Relaxed structures: Si2CGe

A uniaxial stress strained Si2CGe along [010]. Positive strain is tensile. Indices refer to the conventional cell of the ordered crystal (Pmn21). The atoms and the rest of the lattice relaxed, so that the only stress is the imposed one.

Si2CGe (Pmn21), relaxed in r2SCAN (our DFT code):
{"group": "Pmn2_1", "cell": {"a": 3.363, "b": 6.284, "c": 5.621}, "sites": [["C", "2a", 0, 0.0585, 0.1182], ["Ge", "2a", 0, 0.4076, 0.6282], ["Si", "2a", 0, 0.0567, 0.4707], ["Si", "2a", 0, 0.3535, 0.0329]]}

Si2CGe (Pmn21), relaxed in PBEsol (our DFT code):
{"group": "Pmn2_1", "cell": {"a": 3.295, "b": 6.373, "c": 5.57}, "sites": [["C", "2a", 0, 0.0569, 0.1192], ["Ge", "2a", 0, 0.4021, 0.6251], ["Si", "2a", 0, 0.053, 0.4701], ["Si", "2a", 0, 0.3485, 0.0356]]}

Si2CGe (Pmn21), relaxed in BEEF-vdW (VASP):
{"group": "Pmn2_1", "cell": {"a": 3.371, "b": 6.357, "c": 5.642}, "sites": [["C", "2a", 0, 0.0577, 0.1181], ["Ge", "2a", 0, 0.4065, 0.6276], ["Si", "2a", 0, 0.0555, 0.47], ["Si", "2a", 0, 0.3511, 0.0342]]}

Si2CGe (Pmn21), relaxed in HSE06 (our DFT code):
{"group": "Pmn2_1", "cell": {"a": 3.35, "b": 6.295, "c": 5.597}, "sites": [["C", "2a", 0, 0.0572, 0.118], ["Ge", "2a", 0, 0.4074, 0.6276], ["Si", "2a", 0, 0.0563, 0.4701], ["Si", "2a", 0, 0.3512, 0.0343]]}

Si2CGe (Pmn21), relaxed in LDA (CP2K):
{"group": "Pmn2_1", "cell": {"a": 3.277, "b": 6.296, "c": 5.533}, "sites": [["C", "2a", 0, 0.0582, 0.1189], ["Ge", "2a", 0, 0.4032, 0.6263], ["Si", "2a", 0, 0.0541, 0.4705], ["Si", "2a", 0, 0.3504, 0.0343]]}

Si2CGe (Pmn21), -1.2% uniaxial strain along [010], relaxed in r2SCAN (our DFT code):
{"group": "Pmn2_1", "cell": {"a": 3.388, "b": 6.209, "c": 5.637}, "sites": [["C", "2a", 0, 0.0573, 0.1181], ["Ge", "2a", 0, 0.4097, 0.6292], ["Si", "2a", 0, 0.0574, 0.4703], ["Si", "2a", 0, 0.3544, 0.0324]]}

Si2CGe (Pmn21), -1.2% uniaxial strain along [010], relaxed in PBEsol (our DFT code):
{"group": "Pmn2_1", "cell": {"a": 3.313, "b": 6.296, "c": 5.586}, "sites": [["C", "2a", 0, 0.0557, 0.1193], ["Ge", "2a", 0, 0.4034, 0.6262], ["Si", "2a", 0, 0.0532, 0.4696], ["Si", "2a", 0, 0.3491, 0.0349]]}

Si2CGe (Pmn21), -1.2% uniaxial strain along [010], relaxed in BEEF-vdW (VASP):
{"group": "Pmn2_1", "cell": {"a": 3.391, "b": 6.286, "c": 5.655}, "sites": [["C", "2a", 0, 0.0566, 0.1181], ["Ge", "2a", 0, 0.4082, 0.6286], ["Si", "2a", 0, 0.056, 0.4696], ["Si", "2a", 0, 0.3518, 0.0338]]}

Si2CGe (Pmn21), -1.2% uniaxial strain along [010], relaxed in HSE06 (our DFT code):
{"group": "Pmn2_1", "cell": {"a": 3.389, "b": 6.222, "c": 5.619}, "sites": [["C", "2a", 0, 0.056, 0.1177], ["Ge", "2a", 0, 0.4112, 0.6286], ["Si", "2a", 0, 0.0578, 0.4698], ["Si", "2a", 0, 0.3529, 0.0339]]}

Si2CGe (Pmn21), -1.2% uniaxial strain along [010], relaxed in LDA (CP2K):
{"group": "Pmn2_1", "cell": {"a": 3.3, "b": 6.222, "c": 5.549}, "sites": [["C", "2a", 0, 0.0572, 0.1188], ["Ge", "2a", 0, 0.405, 0.6274], ["Si", "2a", 0, 0.0546, 0.47], ["Si", "2a", 0, 0.3515, 0.0338]]}

Si2CGe (Pmn21), +1.2% uniaxial strain along [010], relaxed in r2SCAN (our DFT code):
{"group": "Pmn2_1", "cell": {"a": 3.342, "b": 6.36, "c": 5.607}, "sites": [["C", "2a", 0, 0.0595, 0.1183], ["Ge", "2a", 0, 0.4058, 0.6272], ["Si", "2a", 0, 0.0562, 0.4711], ["Si", "2a", 0, 0.3524, 0.0334]]}

Si2CGe (Pmn21), +1.2% uniaxial strain along [010], relaxed in PBEsol (our DFT code):
{"group": "Pmn2_1", "cell": {"a": 3.267, "b": 6.449, "c": 5.553}, "sites": [["C", "2a", 0, 0.0584, 0.1193], ["Ge", "2a", 0, 0.3992, 0.6238], ["Si", "2a", 0, 0.0518, 0.4705], ["Si", "2a", 0, 0.3475, 0.0363]]}

Si2CGe (Pmn21), +1.2% uniaxial strain along [010], relaxed in BEEF-vdW (VASP):
{"group": "Pmn2_1", "cell": {"a": 3.341, "b": 6.438, "c": 5.625}, "sites": [["C", "2a", 0, 0.0586, 0.1183], ["Ge", "2a", 0, 0.404, 0.6265], ["Si", "2a", 0, 0.0545, 0.4704], ["Si", "2a", 0, 0.3497, 0.0348]]}

Si2CGe (Pmn21), +1.2% uniaxial strain along [010], relaxed in HSE06 (our DFT code):
{"group": "Pmn2_1", "cell": {"a": 3.329, "b": 6.373, "c": 5.58}, "sites": [["C", "2a", 0, 0.0585, 0.118], ["Ge", "2a", 0, 0.4055, 0.6267], ["Si", "2a", 0, 0.0554, 0.4706], ["Si", "2a", 0, 0.3504, 0.0347]]}

Si2CGe (Pmn21), +1.2% uniaxial strain along [010], relaxed in LDA (CP2K):
{"group": "Pmn2_1", "cell": {"a": 3.261, "b": 6.373, "c": 5.519}, "sites": [["C", "2a", 0, 0.0592, 0.1188], ["Ge", "2a", 0, 0.4019, 0.6253], ["Si", "2a", 0, 0.0536, 0.4709], ["Si", "2a", 0, 0.3497, 0.035]]}

Si2CGe (Pmn21), +2.4% uniaxial strain along [010], relaxed in r2SCAN (our DFT code):
{"group": "Pmn2_1", "cell": {"a": 3.318, "b": 6.435, "c": 5.591}, "sites": [["C", "2a", 0, 0.0603, 0.1183], ["Ge", "2a", 0, 0.4039, 0.6263], ["Si", "2a", 0, 0.0554, 0.4715], ["Si", "2a", 0, 0.3513, 0.034]]}

Si2CGe (Pmn21), +2.4% uniaxial strain along [010], relaxed in PBEsol (our DFT code):
{"group": "Pmn2_1", "cell": {"a": 3.224, "b": 6.525, "c": 5.537}, "sites": [["C", "2a", 0, 0.0603, 0.1198], ["Ge", "2a", 0, 0.3936, 0.6223], ["Si", "2a", 0, 0.0488, 0.4706], ["Si", "2a", 0, 0.3466, 0.0373]]}

Si2CGe (Pmn21), +2.4% uniaxial strain along [010], relaxed in BEEF-vdW (VASP):
{"group": "Pmn2_1", "cell": {"a": 3.325, "b": 6.515, "c": 5.61}, "sites": [["C", "2a", 0, 0.0596, 0.1182], ["Ge", "2a", 0, 0.4027, 0.6255], ["Si", "2a", 0, 0.0539, 0.4708], ["Si", "2a", 0, 0.349, 0.0356]]}

Si2CGe (Pmn21), +2.4% uniaxial strain along [010], relaxed in HSE06 (our DFT code):
{"group": "Pmn2_1", "cell": {"a": 3.305, "b": 6.448, "c": 5.565}, "sites": [["C", "2a", 0, 0.0597, 0.1181], ["Ge", "2a", 0, 0.4031, 0.6257], ["Si", "2a", 0, 0.0541, 0.4709], ["Si", "2a", 0, 0.3497, 0.0352]]}

Si2CGe (Pmn21), +2.4% uniaxial strain along [010], relaxed in LDA (CP2K):
{"group": "Pmn2_1", "cell": {"a": 3.231, "b": 6.448, "c": 5.502}, "sites": [["C", "2a", 0, 0.0604, 0.119], ["Ge", "2a", 0, 0.3985, 0.6241], ["Si", "2a", 0, 0.052, 0.4712], ["Si", "2a", 0, 0.3485, 0.0358]]}

Si2CGe (Pmn21), +2.4% uniaxial strain along [010], other dimensions held, relaxed in r2SCAN (our DFT code):
{"group": "Pmn2_1", "cell": {"a": 3.363, "b": 6.435, "c": 5.621}, "sites": [["C", "2a", 0, 0.0607, 0.1178], ["Ge", "2a", 0, 0.4058, 0.627], ["Si", "2a", 0, 0.0561, 0.4714], ["Si", "2a", 0, 0.3527, 0.0337]]}

Si2CGe (Pmn21), +2.4% uniaxial strain along [010], other dimensions held, relaxed in PBEsol (our DFT code):
{"group": "Pmn2_1", "cell": {"a": 3.295, "b": 6.525, "c": 5.57}, "sites": [["C", "2a", 0, 0.0596, 0.1187], ["Ge", "2a", 0, 0.3992, 0.6236], ["Si", "2a", 0, 0.0515, 0.4709], ["Si", "2a", 0, 0.3479, 0.0368]]}

Si2CGe (Pmn21), +2.4% uniaxial strain along [010], other dimensions held, relaxed in BEEF-vdW (VASP):
{"group": "Pmn2_1", "cell": {"a": 3.367, "b": 6.515, "c": 5.641}, "sites": [["C", "2a", 0, 0.0599, 0.1178], ["Ge", "2a", 0, 0.4042, 0.6263], ["Si", "2a", 0, 0.0545, 0.4707], ["Si", "2a", 0, 0.35, 0.0352]]}

Si2CGe (Pmn21), +2.4% uniaxial strain along [010], other dimensions held, relaxed in HSE06 (our DFT code):
{"group": "Pmn2_1", "cell": {"a": 3.348, "b": 6.448, "c": 5.596}, "sites": [["C", "2a", 0, 0.0598, 0.1176], ["Ge", "2a", 0, 0.4051, 0.6265], ["Si", "2a", 0, 0.055, 0.4709], ["Si", "2a", 0, 0.3507, 0.035]]}

Si2CGe (Pmn21), +2.4% uniaxial strain along [010], other dimensions held, relaxed in LDA (CP2K):
{"group": "Pmn2_1", "cell": {"a": 3.278, "b": 6.448, "c": 5.534}, "sites": [["C", "2a", 0, 0.0604, 0.1184], ["Ge", "2a", 0, 0.4015, 0.625], ["Si", "2a", 0, 0.0533, 0.4712], ["Si", "2a", 0, 0.3498, 0.0354]]}
